Relaxed structures: Ga2Se2Te

A uniaxial stress strained Ga2Se2Te along [001]. Positive strain is tensile. The atoms and the rest of the lattice relaxed, so that the only stress is the imposed one.

Ga2Se2Te (I41md), relaxed in AM05 (VASP):
{"group": "I4_1md", "cell": {"a": 7.32, "c": 10.837}, "sites": [["Ga", "8b", 0, 0.225, 0.7501], ["Se", "8b", 0, 0.2508, 0.9735], ["Te", "4a", 0, 0, 0.3533]]}

Ga2Se2Te (I41md), relaxed in r2SCAN+SOC (our DFT code):
{"group": "I4_1md", "cell": {"a": 7.345, "c": 10.825}, "sites": [["Ga", "8b", 0, 0.2249, 0.7501], ["Se", "8b", 0, 0.2522, 0.9734], ["Te", "4a", 0, 0, 0.3533]]}

Ga2Se2Te (I41md), relaxed in r2SCAN-L (VASP):
{"group": "I4_1md", "cell": {"a": 7.338, "c": 10.788}, "sites": [["Ga", "8b", 0, 0.2252, 0.7498], ["Se", "8b", 0, 0.2509, 0.9746], ["Te", "4a", 0, 0, 0.3516]]}

Ga2Se2Te (I41md), relaxed in B3PW91 (VASP):
{"group": "I4_1md", "cell": {"a": 7.371, "c": 10.938}, "sites": [["Ga", "8b", 0, 0.2253, 0.7503], ["Se", "8b", 0, 0.2534, 0.972], ["Te", "4a", 0, 0, 0.3557]]}

Ga2Se2Te (I41md), -1% uniaxial strain along [001], relaxed in AM05 (VASP):
{"group": "I4_1md", "cell": {"a": 7.331, "c": 10.729}, "sites": [["Ga", "8b", 0, 0.2248, 0.7496], ["Se", "8b", 0, 0.2513, 0.9748], ["Te", "4a", 0, 0, 0.3516]]}

Ga2Se2Te (I41md), -1% uniaxial strain along [001], relaxed in r2SCAN+SOC (our DFT code):
{"group": "I4_1md", "cell": {"a": 7.357, "c": 10.717}, "sites": [["Ga", "8b", 0, 0.2247, 0.7497], ["Se", "8b", 0, 0.2527, 0.9747], ["Te", "4a", 0, 0, 0.3516]]}

Ga2Se2Te (I41md), -1% uniaxial strain along [001], relaxed in r2SCAN-L (VASP):
{"group": "I4_1md", "cell": {"a": 7.345, "c": 10.682}, "sites": [["Ga", "8b", 0, 0.2251, 0.7494], ["Se", "8b", 0, 0.2512, 0.9759], ["Te", "4a", 0, 0, 0.3497]]}

Ga2Se2Te (I41md), -1% uniaxial strain along [001], relaxed in B3PW91 (VASP):
{"group": "I4_1md", "cell": {"a": 7.391, "c": 10.839}, "sites": [["Ga", "8b", 0, 0.2252, 0.7499], ["Se", "8b", 0, 0.2541, 0.9732], ["Te", "4a", 0, 0, 0.3541]]}

Ga2Se2Te (I41md), -0.5% uniaxial strain along [001], relaxed in r2SCAN (our DFT code):
{"group": "I4_1md", "cell": {"a": 7.348, "c": 10.77}, "sites": [["Ga", "8b", 0, 0.2249, 0.7499], ["Se", "8b", 0, 0.2524, 0.974], ["Te", "4a", 0, 0, 0.3526]]}

Ga2Se2Te (I41md), -0.5% uniaxial strain along [001], relaxed in PBEsol (our DFT code):
{"group": "I4_1md", "cell": {"a": 7.267, "c": 10.647}, "sites": [["Ga", "8b", 0, 0.2252, 0.7497], ["Se", "8b", 0, 0.2482, 0.9763], ["Te", "4a", 0, 0, 0.3483]]}

Ga2Se2Te (I41md), -0.5% uniaxial strain along [001], relaxed in AM05 (VASP):
{"group": "I4_1md", "cell": {"a": 7.326, "c": 10.783}, "sites": [["Ga", "8b", 0, 0.2249, 0.7499], ["Se", "8b", 0, 0.251, 0.9741], ["Te", "4a", 0, 0, 0.3525]]}

Ga2Se2Te (I41md), -0.5% uniaxial strain along [001], relaxed in r2SCAN+SOC (our DFT code):
{"group": "I4_1md", "cell": {"a": 7.351, "c": 10.771}, "sites": [["Ga", "8b", 0, 0.2248, 0.7499], ["Se", "8b", 0, 0.2524, 0.974], ["Te", "4a", 0, 0, 0.3524]]}

Ga2Se2Te (I41md), -0.5% uniaxial strain along [001], relaxed in r2SCAN-L (VASP):
{"group": "I4_1md", "cell": {"a": 7.342, "c": 10.736}, "sites": [["Ga", "8b", 0, 0.2252, 0.7496], ["Se", "8b", 0, 0.2511, 0.9752], ["Te", "4a", 0, 0, 0.3507]]}

Ga2Se2Te (I41md), -0.5% uniaxial strain along [001], relaxed in HSE06 (our DFT code):
{"group": "I4_1md", "cell": {"a": 7.366, "c": 10.849}, "sites": [["Ga", "8b", 0, 0.225, 0.75], ["Se", "8b", 0, 0.2535, 0.9729], ["Te", "4a", 0, 0, 0.3545]]}

Ga2Se2Te (I41md), -0.5% uniaxial strain along [001], relaxed in B3PW91 (VASP):
{"group": "I4_1md", "cell": {"a": 7.385, "c": 10.894}, "sites": [["Ga", "8b", 0, 0.2252, 0.7501], ["Se", "8b", 0, 0.2539, 0.9726], ["Te", "4a", 0, 0, 0.3551]]}

Ga2Se2Te (I41md), +0.5% uniaxial strain along [001], relaxed in r2SCAN (our DFT code):
{"group": "I4_1md", "cell": {"a": 7.336, "c": 10.879}, "sites": [["Ga", "8b", 0, 0.225, 0.7503], ["Se", "8b", 0, 0.2519, 0.9727], ["Te", "4a", 0, 0, 0.3543]]}

Ga2Se2Te (I41md), +0.5% uniaxial strain along [001], relaxed in PBEsol (our DFT code):
{"group": "I4_1md", "cell": {"a": 7.256, "c": 10.754}, "sites": [["Ga", "8b", 0, 0.2253, 0.7502], ["Se", "8b", 0, 0.2477, 0.975], ["Te", "4a", 0, 0, 0.3501]]}

Ga2Se2Te (I41md), +0.5% uniaxial strain along [001], relaxed in AM05 (VASP):
{"group": "I4_1md", "cell": {"a": 7.315, "c": 10.892}, "sites": [["Ga", "8b", 0, 0.225, 0.7503], ["Se", "8b", 0, 0.2506, 0.9728], ["Te", "4a", 0, 0, 0.3542]]}

Ga2Se2Te (I41md), +0.5% uniaxial strain along [001], relaxed in r2SCAN+SOC (our DFT code):
{"group": "I4_1md", "cell": {"a": 7.339, "c": 10.879}, "sites": [["Ga", "8b", 0, 0.225, 0.7503], ["Se", "8b", 0, 0.2519, 0.9728], ["Te", "4a", 0, 0, 0.3542]]}

Ga2Se2Te (I41md), +0.5% uniaxial strain along [001], relaxed in r2SCAN-L (VASP):
{"group": "I4_1md", "cell": {"a": 7.335, "c": 10.844}, "sites": [["Ga", "8b", 0, 0.2253, 0.75], ["Se", "8b", 0, 0.2507, 0.9739], ["Te", "4a", 0, 0, 0.3526]]}

Ga2Se2Te (I41md), +0.5% uniaxial strain along [001], relaxed in HSE06 (our DFT code):
{"group": "I4_1md", "cell": {"a": 7.354, "c": 10.958}, "sites": [["Ga", "8b", 0, 0.2251, 0.7504], ["Se", "8b", 0, 0.253, 0.9717], ["Te", "4a", 0, 0, 0.3562]]}

Ga2Se2Te (I41md), +0.5% uniaxial strain along [001], relaxed in B3PW91 (VASP):
{"group": "I4_1md", "cell": {"a": 7.374, "c": 11.003}, "sites": [["Ga", "8b", 0, 0.2253, 0.7505], ["Se", "8b", 0, 0.2534, 0.9713], ["Te", "4a", 0, 0, 0.3568]]}

Ga2Se2Te (I41md), +1% uniaxial strain along [001], relaxed in r2SCAN (our DFT code):
{"group": "I4_1md", "cell": {"a": 7.331, "c": 10.933}, "sites": [["Ga", "8b", 0, 0.225, 0.7505], ["Se", "8b", 0, 0.2517, 0.9721], ["Te", "4a", 0, 0, 0.3552]]}

Ga2Se2Te (I41md), +1% uniaxial strain along [001], relaxed in PBEsol (our DFT code):
{"group": "I4_1md", "cell": {"a": 7.251, "c": 10.807}, "sites": [["Ga", "8b", 0, 0.2254, 0.7504], ["Se", "8b", 0, 0.2475, 0.9743], ["Te", "4a", 0, 0, 0.351]]}

Ga2Se2Te (I41md), +1% uniaxial strain along [001], relaxed in AM05 (VASP):
{"group": "I4_1md", "cell": {"a": 7.31, "c": 10.946}, "sites": [["Ga", "8b", 0, 0.2251, 0.7505], ["Se", "8b", 0, 0.2504, 0.9722], ["Te", "4a", 0, 0, 0.3551]]}

Ga2Se2Te (I41md), +1% uniaxial strain along [001], relaxed in r2SCAN+SOC (our DFT code):
{"group": "I4_1md", "cell": {"a": 7.333, "c": 10.933}, "sites": [["Ga", "8b", 0, 0.225, 0.7505], ["Se", "8b", 0, 0.2517, 0.9722], ["Te", "4a", 0, 0, 0.355]]}

Ga2Se2Te (I41md), +1% uniaxial strain along [001], relaxed in r2SCAN-L (VASP):
{"group": "I4_1md", "cell": {"a": 7.332, "c": 10.898}, "sites": [["Ga", "8b", 0, 0.2253, 0.7502], ["Se", "8b", 0, 0.2505, 0.9733], ["Te", "4a", 0, 0, 0.3535]]}

Ga2Se2Te (I41md), +1% uniaxial strain along [001], relaxed in HSE06 (our DFT code):
{"group": "I4_1md", "cell": {"a": 7.349, "c": 11.012}, "sites": [["Ga", "8b", 0, 0.2252, 0.7506], ["Se", "8b", 0, 0.2528, 0.9711], ["Te", "4a", 0, 0, 0.3571]]}

Ga2Se2Te (I41md), +1% uniaxial strain along [001], relaxed in B3PW91 (VASP):
{"group": "I4_1md", "cell": {"a": 7.368, "c": 11.058}, "sites": [["Ga", "8b", 0, 0.2254, 0.7507], ["Se", "8b", 0, 0.2532, 0.9707], ["Te", "4a", 0, 0, 0.3576]]}

Ga2Se2Te (I41md), +1% uniaxial strain along [001], relaxed in LDA (CP2K):
{"group": "I4_1md", "cell": {"a": 7.19, "c": 10.67}, "sites": [["Ga", "8b", 0, 0.2257, 0.7504], ["Se", "8b", 0, 0.2467, 0.9757], ["Te", "4a", 0, 0, 0.3483]]}

Ga2Se2Te (I41md), +1% uniaxial strain along [001], other dimensions held, relaxed in r2SCAN (our DFT code):
{"group": "I4_1md", "cell": {"a": 7.342, "c": 10.933}, "sites": [["Ga", "8b", 0, 0.225, 0.7505], ["Se", "8b", 0, 0.2521, 0.9721], ["Te", "4a", 0, 0, 0.3553]]}

Ga2Se2Te (I41md), +1% uniaxial strain along [001], other dimensions held, relaxed in PBEsol (our DFT code):
{"group": "I4_1md", "cell": {"a": 7.262, "c": 10.807}, "sites": [["Ga", "8b", 0, 0.2253, 0.7503], ["Se", "8b", 0, 0.2479, 0.9743], ["Te", "4a", 0, 0, 0.3512]]}

Ga2Se2Te (I41md), +1% uniaxial strain along [001], other dimensions held, relaxed in AM05 (VASP):
{"group": "I4_1md", "cell": {"a": 7.32, "c": 10.946}, "sites": [["Ga", "8b", 0, 0.225, 0.7504], ["Se", "8b", 0, 0.2507, 0.9722], ["Te", "4a", 0, 0, 0.3553]]}

Ga2Se2Te (I41md), +1% uniaxial strain along [001], other dimensions held, relaxed in r2SCAN+SOC (our DFT code):
{"group": "I4_1md", "cell": {"a": 7.345, "c": 10.933}, "sites": [["Ga", "8b", 0, 0.2249, 0.7505], ["Se", "8b", 0, 0.2521, 0.9721], ["Te", "4a", 0, 0, 0.3552]]}

Ga2Se2Te (I41md), +1% uniaxial strain along [001], other dimensions held, relaxed in r2SCAN-L (VASP):
{"group": "I4_1md", "cell": {"a": 7.338, "c": 10.898}, "sites": [["Ga", "8b", 0, 0.2252, 0.7502], ["Se", "8b", 0, 0.2508, 0.9733], ["Te", "4a", 0, 0, 0.3536]]}

Ga2Se2Te (I41md), +1% uniaxial strain along [001], other dimensions held, relaxed in HSE06 (our DFT code):
{"group": "I4_1md", "cell": {"a": 7.36, "c": 11.012}, "sites": [["Ga", "8b", 0, 0.2251, 0.7506], ["Se", "8b", 0, 0.2532, 0.971], ["Te", "4a", 0, 0, 0.3572]]}

Ga2Se2Te (I41md), +1% uniaxial strain along [001], other dimensions held, relaxed in B3PW91 (VASP):
{"group": "I4_1md", "cell": {"a": 7.376, "c": 11.058}, "sites": [["Ga", "8b", 0, 0.2253, 0.7507], ["Se", "8b", 0, 0.2535, 0.9707], ["Te", "4a", 0, 0, 0.3578]]}
